Relaxed structures: TaWN2

In TaWN2, a fraction x of the W atoms was replaced by Cr. Every composition used one cell of 16 atoms with 4 of these sites, and the atoms and the lattice relaxed.

Ta2CrWN4 (Pm), spin-polarized, relaxed in PBEsol (VASP):
{"group": "Pm", "cell": {"a": 4.951, "b": 2.884, "c": 5.591, "beta": 90.01}, "sites": [["Cr", "1a", 0.9933, 0, 0.9995], ["N", "1a", 0.6675, 0, 0.2402], ["N", "1a", 0.6678, 0, 0.7601], ["N", "1b", 0.1676, 0.5, 0.7533], ["N", "1b", 0.1677, 0.5, 0.247], ["Ta", "1a", 0.0048, 0, 0.4998], ["Ta", "1b", 0.4992, 0.5, 0.5], ["W", "1b", 0.4987, 0.5, 0]]}
